Relaxed structures: Cd4SSe2Te

Hydrostatic pressure was applied to Cd4SSe2Te. The atoms and the lattice relaxed at each pressure.

Cd4SSe2Te (Amm2), relaxed in vdW-DF-cx (SIESTA):
{"group": "Amm2", "cell": {"a": 4.332, "b": 8.682, "c": 12.219}, "sites": [["Cd", "2a", 0, 0, 0.5131], ["Cd", "2a", 0, 0, 0.99], ["Cd", "4e", 0.5, 0.2328, 0.7487], ["S", "2b", 0.5, 0, 0.8751], ["Se", "4d", 0, 0.2437, 0.1253], ["Te", "2b", 0.5, 0, 0.3738]]}

Cd4SSe2Te (Amm2), at 2 GPa, relaxed in HSE06 (VASP):
{"group": "Amm2", "cell": {"a": 4.317, "b": 8.651, "c": 12.221}, "sites": [["Cd", "2a", 0, 0, 0.5113], ["Cd", "2a", 0, 0, 0.9922], ["Cd", "4e", 0.5, 0.2335, 0.7486], ["S", "2b", 0.5, 0, 0.8757], ["Se", "4d", 0, 0.2453, 0.1252], ["Te", "2b", 0.5, 0, 0.3732]]}

Cd4SSe2Te (Amm2), at 2 GPa, relaxed in PBEsol (Quantum ESPRESSO):
{"group": "Amm2", "cell": {"a": 4.281, "b": 8.573, "c": 12.098}, "sites": [["Cd", "2a", 0, 0, 0.5122], ["Cd", "2a", 0, 0, 0.9915], ["Cd", "4e", 0.5, 0.2325, 0.7484], ["S", "2b", 0.5, 0, 0.876], ["Se", "4d", 0, 0.2443, 0.1252], ["Te", "2b", 0.5, 0, 0.3731]]}

Cd4SSe2Te (Amm2), at 2 GPa, relaxed in r2SCAN (VASP):
{"group": "Amm2", "cell": {"a": 4.316, "b": 8.643, "c": 12.2}, "sites": [["Cd", "2a", 0, 0, 0.5116], ["Cd", "2a", 0, 0, 0.9919], ["Cd", "4e", 0.5, 0.2332, 0.7485], ["S", "2b", 0.5, 0, 0.8759], ["Se", "4d", 0, 0.2449, 0.1252], ["Te", "2b", 0.5, 0, 0.3732]]}

Cd4SSe2Te (Amm2), at 2 GPa, relaxed in vdW-DF-cx (SIESTA):
{"group": "Amm2", "cell": {"a": 4.278, "b": 8.573, "c": 12.105}, "sites": [["Cd", "2a", 0, 0, 0.5155], ["Cd", "2a", 0, 0, 0.988], ["Cd", "4e", 0.5, 0.2341, 0.7485], ["S", "2b", 0.5, 0, 0.8739], ["Se", "4d", 0, 0.2412, 0.1251], ["Te", "2b", 0.5, 0, 0.3752]]}

Cd4SSe2Te (Amm2), at 4 GPa, relaxed in HSE06 (VASP):
{"group": "Amm2", "cell": {"a": 4.27, "b": 8.557, "c": 12.094}, "sites": [["Cd", "2a", 0, 0, 0.5122], ["Cd", "2a", 0, 0, 0.9914], ["Cd", "4e", 0.5, 0.2335, 0.7485], ["S", "2b", 0.5, 0, 0.8757], ["Se", "4d", 0, 0.2441, 0.1252], ["Te", "2b", 0.5, 0, 0.3734]]}

Cd4SSe2Te (Amm2), at 4 GPa, relaxed in PBEsol (Quantum ESPRESSO):
{"group": "Amm2", "cell": {"a": 4.236, "b": 8.483, "c": 11.972}, "sites": [["Cd", "2a", 0, 0, 0.5132], ["Cd", "2a", 0, 0, 0.9906], ["Cd", "4e", 0.5, 0.2324, 0.7483], ["S", "2b", 0.5, 0, 0.8759], ["Se", "4d", 0, 0.243, 0.1252], ["Te", "2b", 0.5, 0, 0.3733]]}

Cd4SSe2Te (Amm2), at 4 GPa, relaxed in r2SCAN (VASP):
{"group": "Amm2", "cell": {"a": 4.271, "b": 8.551, "c": 12.073}, "sites": [["Cd", "2a", 0, 0, 0.5127], ["Cd", "2a", 0, 0, 0.9909], ["Cd", "4e", 0.5, 0.2333, 0.7484], ["S", "2b", 0.5, 0, 0.8757], ["Se", "4d", 0, 0.2434, 0.1252], ["Te", "2b", 0.5, 0, 0.3736]]}

Cd4SSe2Te (Amm2), at 4 GPa, relaxed in vdW-DF-cx (SIESTA):
{"group": "Amm2", "cell": {"a": 4.227, "b": 8.431, "c": 12.061}, "sites": [["Cd", "2a", 0, 0, 0.5231], ["Cd", "2a", 0, 0, 0.9808], ["Cd", "4e", 0.5, 0.2405, 0.7479], ["S", "2b", 0.5, 0, 0.8683], ["Se", "4d", 0, 0.2334, 0.125], ["Te", "2b", 0.5, 0, 0.382]]}

Cd4SSe2Te (Amm2), at 8 GPa, relaxed in HSE06 (VASP):
{"group": "Amm2", "cell": {"a": 4.192, "b": 8.388, "c": 11.903}, "sites": [["Cd", "2a", 0, 0, 0.5164], ["Cd", "2a", 0, 0, 0.9874], ["Cd", "4e", 0.5, 0.2358, 0.7481], ["S", "2b", 0.5, 0, 0.8733], ["Se", "4d", 0, 0.2394, 0.1251], ["Te", "2b", 0.5, 0, 0.3764]]}

Cd4SSe2Te (Amm2), at 8 GPa, relaxed in PBEsol (Quantum ESPRESSO):
{"group": "Amm2", "cell": {"a": 4.161, "b": 8.274, "c": 11.739}, "sites": [["Cd", "2a", 0, 0, 0.5401], ["Cd", "2a", 0, 0, 0.9672], ["Cd", "4e", 0.5, 0.2446, 0.2473], ["S", "2b", 0.5, 0, 0.8552], ["Se", "4d", 0, 0.2197, 0.1236], ["Te", "2b", 0.5, 0, 0.3956]]}

Cd4SSe2Te (Amm2), at 8 GPa, relaxed in r2SCAN (VASP):
{"group": "Amm2", "cell": {"a": 4.192, "b": 8.367, "c": 11.879}, "sites": [["Cd", "2a", 0, 0, 0.5277], ["Cd", "2a", 0, 0, 0.9774], ["Cd", "4e", 0.5, 0.2458, 0.7477], ["S", "2b", 0.5, 0, 0.8644], ["Se", "4d", 0, 0.2296, 0.1245], ["Te", "2b", 0.5, 0, 0.386]]}
